Trigonal Pb2VMo2Se10 from first principles

Pb2VMo2Se10 was derived from Sn2VMo2S10 (P-3m1; itself made from SnS2 by substitution) by replacing S by Se, then replacing Sn by Pb.

Method
Structure relaxed by rVV10 in our DFT code. Also run on that structure: the hybrid HSE06 (our DFT code), r2SCAN+rVV10 (VASP) and MS-B86bl (VASP).

Computing times, on virtual CPUs of a shared AMD EPYC server
Method | k-points | One run
rVV10 (our DFT code) | 10×10×1 | 40 s on 2 CPUs
r2SCAN+rVV10 (VASP) | 10×10×1 | not given
OFR2 (VASP) | 10×10×1 | not given
MS-B86bl (VASP) | 10×10×1 | not given
HSE06 (our DFT code) | 10×10×1 | 2.1 min on 16 CPUs
HSE06 (VASP) | 6×6×1 | not given
PBEsol+DMFT (w2dynamics) | 10×10×1 | not given
One run is the wall time to compute the 15-atom cell from scratch, at fixed geometry with those k-points, plus any analysis of its bands, orbitals and charges, which differs between methods. DMFT's k-points and times are for primitive cells, which can have fewer atoms, and one run covers its bands and all the iterations of its loop.

A machine-learned potential finds that this structure, once disturbed, distorts and gains at least 181 meV per atom. HSE06 tends to make a metal's bands too wide and its moments too large, so a GGA is often nearer to measurement. MS-B86bl is a meta-GGA “made simple”, meant for molecules on metals. The density of states is a broadened average over interpolated bands, and can be 20% or more from the value at the Fermi level itself. The spins were started parallel, and another order may lie lower. The geometry comes from the rVV10 functional, which tends to make lattice constants too large, by up to about 3%. A review of the runs doubts the spin moment per atom from HSE06 (VASP), as the run may have ended in a false, metastable or unconverged electronic or spin state.

Structure
Trigonal, P-3m1 (No. 164), with a = 3.586 Å, c = 31.864 Å
Se 2d (1/3, 2/3, 0.0469), 2d (2/3, 1/3, 0.1368), 2d (1/3, 2/3, 0.2373), 2d (2/3, 1/3, 0.3275), 2d (1/3, 2/3, 0.4692)
V 1a (0, 0, 0)
Mo 2c (0, 0, 0.1870)
Pb 2c (0, 0, 0.3884)

Properties
Method | Formation energy (eV/atom) | Spin moment per atom (μB) | Volume per atom (Å³) | Density of states within 0.4 eV of E_F (states/eV per atom)
rVV10 | −0.195 | 0.07 | 23.66 | 0.77
HSE06 | n/a | 0.06 | n/a | 0.46
r2SCAN+rVV10 | n/a | 0.08 | n/a | 0.69
MS-B86bl | n/a | 0.08 | n/a | 0.68

It has no band gap in rVV10, and the states at the Fermi level are mainly Se p and Mo d. It has none in HSE06 either. Dynamical mean-field theory (PBEsol+DMFT in w2dynamics; U = 3.2 eV and J = 0.53 eV on Mo d; U = 4.9 eV and J = 0.64 eV on V d; a static U of 3 eV on Se p) describes the paramagnet at 600 K. Such results depend on U and J, and some true Mott insulators stay metals. The paramagnet is a metal whose quasiparticles are damped, so its mass enhancement is rough. It has a mass enhancement of 1.6 and unscreened d moments of up to 1.3 μB.